Relaxed structures from a DFT study of interstitial P in BN (P63/mmc)

They can include metastable forms and reference structures, such as a clean host or a free molecule. Learned potentials proposed many of the starting structures, and made any amorphous part.

A periodic cell (B48N48P, charge -2, net moment 1 μB), relaxed in r2SCAN+rVV10 with forces of up to 0.12 eV/Å left:
97
Lattice="3.7508 -6.4965 6.5286 -7.5016 0 6.5286 -5.001 -8.662 0" pbc="T T T"
N -3.733 -7.968 1.303
B -5.003 -7.232 1.449
B -1.257 -0.734 1.446
B -3.745 -9.396 1.473
B -2.499 -7.244 1.472
N -2.505 -5.794 1.519
B -3.753 -5.066 1.451
N -0.002 -1.453 1.522
B -1.249 -5.075 1.598
N -3.747 -3.625 1.562
N -1.25 -3.626 1.619
B -2.499 -2.904 1.591
B 0.001 -2.897 1.619
N -2.503 -1.461 1.556
P -4.999 -7.236 3.681
N 1.252 -5.07 4.81
B -3.752 -12.289 4.875
N -2.503 -11.568 4.863
N -1.256 -9.395 4.922
N 0.003 -7.23 4.884
B 0.001 -5.788 4.884
B -4.995 -1.463 4.899
N -4.998 -11.576 4.969
B -7.489 -10.119 5.046
B -2.517 -10.118 4.979
N -8.752 -9.398 4.958
B -8.746 -7.945 4.986
B -1.261 -7.942 4.99
N -1.239 -5.065 4.978
B -6.257 -3.635 5
B -1.249 -3.626 4.985
N -5.002 -2.903 4.968
N -2.498 -2.905 5.014
B -5.001 -10.132 5.1
N -3.748 -9.429 5.142
B -6.208 -7.93 5.086
B -3.798 -7.93 5.078
N -7.531 -7.221 5.136
B -7.516 -5.782 5.082
B -5.003 -5.84 5.092
B -2.491 -5.787 5.111
N -6.278 -5.049 5.145
B -3.747 -3.637 5.051
N -6.253 -9.425 5.159
N -2.476 -7.223 5.151
N -3.73 -5.055 5.166
N -5.006 -7.235 5.87
B -5.003 -7.232 7.657
N -2.523 -14.464 7.815
N -1.249 -12.262 7.822
B -3.754 -13.736 7.975
N -3.746 -12.289 8.048
B -2.493 -11.558 7.99
N -6.262 -7.963 8.05
N -3.741 -7.961 8.043
B -4.996 -11.562 8.14
N -10.005 -10.121 8.138
N -4.999 -10.122 8.142
N -2.495 -10.123 8.12
B -6.253 -9.387 8.135
B -3.747 -9.387 8.1
B -1.249 -9.4 8.129
N -8.757 -7.959 8.135
B -7.493 -7.244 8.104
B -2.512 -7.242 8.116
B -0.004 -7.236 8.119
N -7.504 -5.792 8.131
N -5.003 -5.777 8.052
N -0.003 -5.792 8.091
B -6.241 -5.072 8.125
B -3.766 -5.072 8.14
N -6.25 -12.287 8.19
B -7.504 -11.563 8.224
N -7.505 -10.122 8.223
B -8.753 -9.399 8.167
N -1.247 -7.959 8.175
N -2.503 -5.79 8.151
B -1.257 -5.071 8.154
N -6.256 -3.618 8.195
N -3.753 -3.621 8.229
B -5.003 -2.901 8.194
B -7.5 -14.452 11.334
N -8.751 -13.73 11.294
B -8.757 -12.286 11.341
B -6.254 -7.95 11.346
B -3.751 -7.957 11.337
N -5.001 -7.233 11.308
N -2.5 -7.235 11.341
B -5 -5.791 11.303
N -6.255 -13.725 11.392
B -6.258 -12.282 11.396
N -7.508 -11.559 11.35
B -7.514 -10.113 11.38
B -5.008 -10.115 11.41
N -6.259 -9.394 11.366
N -3.757 -9.395 11.418
N -5.017 -11.554 11.468
